Crystal record: HfTiZrSn (P4mm)

HfTiZrSn was built from HfTiNbSn (P4mm) by replacing Nb by Zr.

How was it computed?
r2SCAN: meta-GGA DFT, gave the structure
HSE06: hybrid DFT, relaxed for itself

Computing times, on virtual CPUs of a shared AMD EPYC server
Method | k-points | One run
r2SCAN | 10×10×6 | 50 s on 1 CPU
r2SCAN+SOC | 10×10×6 | 83 s on 1 CPU
HSE06 | 8×8×5 | 2.7 min on 2 CPUs
PBEsol+DMFT (w2dynamics) | 14×14×8 | not given
One run is the wall time to compute the 4-atom cell from scratch, at fixed geometry with those k-points, plus any analysis of its bands, orbitals and charges, which differs between methods. DMFT's k-points and times are for primitive cells, which can have fewer atoms, and one run covers its bands and all the iterations of its loop.

The plasma energy is the unscreened one, from the bands' slopes on the Fermi surface, which was sampled on a fine grid of its own, and not on the k-mesh. It is not the plasmon's energy, which is shifted by transitions between bands. Among metals that have been measured, Drude fits to optical data mostly come within 10% of such values for simple and noble metals. They are up to about 40% lower for transition metals and their compounds, and lower still for strongly correlated ones. The mean over directions is a root mean square. Spin-orbit coupling can matter with Hf: in tests on metals with 5d elements, it lowered the plasma energy by 5% typically and 17% at most. The product ρλ of resistivity and mean free path follows from the Fermi surface alone, which was sampled on a fine grid of its own, and not on the k-mesh. It assumes one mean free path λ for all electrons, and gives neither ρ nor λ by itself. The smaller it is, the less resistivity a thin film's or wire's surfaces add. As a guide to real films it is rough: among metals that have been measured, fits to resistivity against thickness match it for some, and are larger for most, at times tenfold. The mean over directions is a harmonic one, and can be far from the value in any one direction: here the values in the basal plane and along c differ by a factor of up to 1.8. Spin-orbit coupling can matter with Hf: in tests on W and Pt, it raised ρλ by 10 to 25%. HSE06 tends to make a metal's bands too wide and its moments too large, so a GGA is often nearer to measurement.

What does the calculation predict?
Property | r2SCAN | HSE06
Formation energy (eV/atom) | −0.213 | −0.195
Volume per atom (Å³) | 20.88 | 20.91
Drude plasma energy (mean over directions), in eV | 3.57 | n/a
Resistivity times mean free path, ρλ (mean over directions), in 10⁻¹⁶ Ω m² | 11.9 | n/a

It has no band gap in r2SCAN, and the states at the Fermi level are mainly Ti d, Zr d and Hf d. It has none in HSE06 either. Dynamical mean-field theory (PBEsol+DMFT in w2dynamics; U = 3.7 eV and J = 0.57 eV on Ti d) describes the paramagnet at 600 K. Such results depend on U and J. The paramagnet is a Fermi liquid. It has a mass enhancement of 1.1 and no large unscreened d moment.

What is known of its stability?
At 0 K, PBEsol in a DFT program finds it unstable against strain, though HSE06 finds no imaginary vibration at the zone centre.

Where are the atoms?
The crystal is tetragonal (P4mm). Its primitive cell in POSCAR format:
HfTiZrSn
1.0
3.6052 0 0
0 3.6052 0
0 0 6.4245
Ti Zr Sn Hf
1 1 1 1
Direct
0 0 0.494
0.5 0.5 0.2426
0.5 0.5 0.7219
0 0 0.9784